Relaxed structures: V4MnRu

Shear strain was applied to V4MnRu between [100] and [001]. The strain is the decrease of the right angle between them, in hundredths of a radian. Only the atoms relaxed in the strained cells.

V4MnRu (P4/mmm), +1.5% shear strain between [100] and [001], relaxed in r2SCAN (VASP):
{"group": "P2/m", "cell": {"a": 2.925, "b": 2.925, "c": 8.924, "beta": 90.86}, "sites": [["Mn", "1a", 0, 0, 0], ["Ru", "1h", 0.5, 0.5, 0.5], ["V", "2m", 0.0019, 0, 0.6719], ["V", "2n", 0.4982, 0.5, 0.1578]]}

V4MnRu (P4/mmm), +1.5% shear strain between [100] and [001], relaxed in PBEsol (VASP):
{"group": "P2/m", "cell": {"a": 2.906, "b": 2.906, "c": 8.844, "beta": 90.86}, "sites": [["Mn", "1a", 0, 0, 0], ["Ru", "1h", 0.5, 0.5, 0.5], ["V", "2m", 0.0022, 0, 0.6729], ["V", "2n", 0.4981, 0.5, 0.1586]]}

V4MnRu (P4/mmm), +3% shear strain between [100] and [001], relaxed in r2SCAN (VASP):
{"group": "P2/m", "cell": {"a": 2.925, "b": 2.925, "c": 8.925, "beta": 91.72}, "sites": [["Mn", "1a", 0, 0, 0], ["Ru", "1h", 0.5, 0.5, 0.5], ["V", "2m", 0.0037, 0, 0.6719], ["V", "2n", 0.4964, 0.5, 0.1577]]}

V4MnRu (P4/mmm), +3% shear strain between [100] and [001], relaxed in PBEsol (VASP):
{"group": "P2/m", "cell": {"a": 2.907, "b": 2.906, "c": 8.845, "beta": 91.72}, "sites": [["Mn", "1a", 0, 0, 0], ["Ru", "1h", 0.5, 0.5, 0.5], ["V", "2m", 0.0044, 0, 0.6729], ["V", "2n", 0.4962, 0.5, 0.1585]]}

V4MnRu (P4/mmm), +4.5% shear strain between [100] and [001], relaxed in r2SCAN (VASP):
{"group": "P2/m", "cell": {"a": 2.925, "b": 2.925, "c": 8.926, "beta": 92.58}, "sites": [["Mn", "1a", 0, 0, 0], ["Ru", "1h", 0.5, 0.5, 0.5], ["V", "2m", 0.0055, 0, 0.6719], ["V", "2n", 0.4947, 0.5, 0.1577]]}

V4MnRu (P4/mmm), +4.5% shear strain between [100] and [001], relaxed in PBEsol (VASP):
{"group": "P2/m", "cell": {"a": 2.907, "b": 2.906, "c": 8.846, "beta": 92.58}, "sites": [["Mn", "1a", 0, 0, 0], ["Ru", "1h", 0.5, 0.5, 0.5], ["V", "2m", 0.0065, 0, 0.6728], ["V", "2n", 0.4943, 0.5, 0.1584]]}
